Relaxed structures: HfTi3O8

Shear strain was applied to HfTi3O8 between [100] and [010]. The strain is the decrease of the right angle between them, in hundredths of a radian. Indices refer to the conventional cell of the ordered crystal (C2/m). On the tetragonal axes of the simpler crystal in which Ti and Hf aren't told apart, [010] is of the type <001> and [100] is of the type <100>. Only the atoms relaxed in the strained cells.

HfTi3O8 (C2/m), +0.75% shear strain between [100] and [010], relaxed in PBEsol (VASP):
{"group": "P-1", "cell": {"a": 4.654, "b": 5.51, "c": 5.548, "alpha": 66.07, "beta": 89.68, "gamma": 89.68}, "sites": [["Hf", "1a", 0, 0, 0], ["O", "2i", 0.199, 0.162, 0.6374], ["O", "2i", 0.1993, 0.6361, 0.1633], ["O", "2i", 0.3001, 0.6548, 0.6558], ["O", "2i", 0.3201, 0.1516, 0.1529], ["Ti", "1e", 0.5, 0.5, 0], ["Ti", "1f", 0.5, 0, 0.5], ["Ti", "1g", 0, 0.5, 0.5]]}

HfTi3O8 (C2/m), +1.5% shear strain between [100] and [010], relaxed in PBEsol (VASP):
{"group": "P-1", "cell": {"a": 4.654, "b": 5.491, "c": 5.567, "alpha": 66.07, "beta": 89.68, "gamma": 89.68}, "sites": [["Hf", "1a", 0, 0, 0], ["O", "2i", 0.1988, 0.1613, 0.6381], ["O", "2i", 0.1995, 0.6355, 0.164], ["O", "2i", 0.3002, 0.6542, 0.6563], ["O", "2i", 0.3201, 0.151, 0.1535], ["Ti", "1e", 0.5, 0.5, 0], ["Ti", "1f", 0.5, 0, 0.5], ["Ti", "1g", 0, 0.5, 0.5]]}

HfTi3O8 (C2/m), +2.25% shear strain between [100] and [010], relaxed in PBEsol (VASP):
{"group": "P-1", "cell": {"a": 4.654, "b": 5.472, "c": 5.586, "alpha": 66.07, "beta": 89.68, "gamma": 89.68}, "sites": [["Hf", "1a", 0, 0, 0], ["O", "2i", 0.1986, 0.1606, 0.6387], ["O", "2i", 0.1996, 0.6348, 0.1646], ["O", "2i", 0.3002, 0.6537, 0.6568], ["O", "2i", 0.3202, 0.1503, 0.1541], ["Ti", "1e", 0.5, 0.5, 0], ["Ti", "1f", 0.5, 0, 0.5], ["Ti", "1g", 0, 0.5, 0.5]]}
